Relaxed structures: NbRhPtZn

In NbRhPtZn, a fraction x of the Nb atoms was replaced by V. Every composition used one cell of 8 atoms with 2 of these sites, and the atoms and the lattice relaxed.

NbRhPtZn (F222), relaxed in r2SCAN (our DFT code):
{"group": "F222", "cell": {"a": 5.628, "b": 5.629, "c": 7.522}, "sites": [["Nb", "4a", 0, 0, 0], ["Pt", "4d", 0.25, 0.25, 0.75], ["Rh", "4c", 0.25, 0.25, 0.25], ["Zn", "4b", 0, 0, 0.5]]}

NbRhPtZn (started in F222), relaxed in PBEsol (our DFT code) (doubtful: it relaxed to a cell whose proportions differ from the given one's by over 8%):
{"group": "I-4m2", "cell": {"a": 3.946, "c": 7.524}, "sites": [["Nb", "2a", 0, 0, 0], ["Pt", "2c", 0, 0.5, 0.25], ["Rh", "2d", 0, 0.5, 0.75], ["Zn", "2b", 0, 0, 0.5]]}

NbRhPtZn (started in F222), relaxed in SOGGA (VASP):
{"group": "I-4m2", "cell": {"a": 3.931, "c": 7.507}, "sites": [["Nb", "2a", 0, 0, 0], ["Pt", "2c", 0, 0.5, 0.25], ["Rh", "2d", 0, 0.5, 0.75], ["Zn", "2b", 0, 0, 0.5]]}

NbRhPtZn (F222), relaxed in r2SCAN+D3(BJ)-ATM (our DFT code):
{"group": "F222", "cell": {"a": 5.614, "b": 5.615, "c": 7.51}, "sites": [["Nb", "4a", 0, 0, 0], ["Pt", "4d", 0.25, 0.25, 0.75], ["Rh", "4c", 0.25, 0.25, 0.25], ["Zn", "4b", 0, 0, 0.5]]}

NbRhPtZn (F222), relaxed in HSE06 (our DFT code):
{"group": "F222", "cell": {"a": 5.634, "b": 5.638, "c": 7.457}, "sites": [["Nb", "4a", 0, 0, 0], ["Pt", "4d", 0.25, 0.25, 0.75], ["Rh", "4c", 0.25, 0.25, 0.25], ["Zn", "4b", 0, 0, 0.5]]}

NbVRh2Pt2Zn2 (C222), spin-polarized, relaxed in SOGGA (VASP):
{"group": "C222", "cell": {"a": 5.52, "b": 7.338, "c": 5.526}, "sites": [["Nb", "2c", 0, 0.5, 0.5], ["Pt", "4k", 0.25, 0.25, 0.7561], ["Rh", "4k", 0.25, 0.25, 0.2452], ["V", "2a", 0, 0, 0], ["Zn", "2b", 0, 0.5, 0], ["Zn", "2d", 0, 0, 0.5]]}

NbVRh2Pt2Zn2 (C222), spin-polarized, relaxed in r2SCAN+D3(BJ)-ATM (our DFT code):
{"group": "C222", "cell": {"a": 5.583, "b": 7.332, "c": 5.589}, "sites": [["Nb", "2c", 0, 0.5, 0.5], ["Pt", "4k", 0.25, 0.25, 0.756], ["Rh", "4k", 0.25, 0.25, 0.2459], ["V", "2a", 0, 0, 0], ["Zn", "2b", 0, 0.5, 0], ["Zn", "2d", 0, 0, 0.5]]}

NbVRh2Pt2Zn2 (C222), spin-polarized, relaxed in HSE06 (our DFT code):
{"group": "C222", "cell": {"a": 5.634, "b": 7.255, "c": 5.633}, "sites": [["Nb", "2c", 0, 0.5, 0.5], ["Pt", "4k", 0.25, 0.25, 0.7551], ["Rh", "4k", 0.25, 0.25, 0.2464], ["V", "2a", 0, 0, 0], ["Zn", "2b", 0, 0.5, 0], ["Zn", "2d", 0, 0, 0.5]]}

VRhPtZn (I-4m2), spin-polarized, relaxed in r2SCAN (our DFT code):
{"group": "I-4m2", "cell": {"a": 3.929, "c": 7.158}, "sites": [["Pt", "2d", 0, 0.5, 0.75], ["Rh", "2c", 0, 0.5, 0.25], ["V", "2a", 0, 0, 0], ["Zn", "2b", 0, 0, 0.5]]}

VRhPtZn (started in I-4m2), spin-polarized, relaxed in PBEsol (our DFT code) (doubtful: it relaxed to a cell whose proportions differ from the given one's by over 8%):
{"group": "F222", "cell": {"a": 5.481, "b": 5.482, "c": 7.201}, "sites": [["Pt", "4c", 0.25, 0.25, 0.25], ["Rh", "4d", 0.25, 0.25, 0.75], ["V", "4a", 0, 0, 0], ["Zn", "4b", 0, 0, 0.5]]}

VRhPtZn (I-4m2), spin-polarized, relaxed in r2SCAN+D3(BJ)-ATM (our DFT code):
{"group": "I-4m2", "cell": {"a": 3.918, "c": 7.149}, "sites": [["Pt", "2d", 0, 0.5, 0.75], ["Rh", "2c", 0, 0.5, 0.25], ["V", "2a", 0, 0, 0], ["Zn", "2b", 0, 0, 0.5]]}

VRhPtZn (started in I-4m2), spin-polarized, relaxed in HSE06 (our DFT code) (doubtful):
{"group": "F222", "cell": {"a": 5.628, "b": 5.63, "c": 7.029}, "sites": [["Pt", "4d", 0.25, 0.25, 0.75], ["Rh", "4c", 0.25, 0.25, 0.25], ["V", "4a", 0, 0, 0], ["Zn", "4b", 0, 0, 0.5]]}
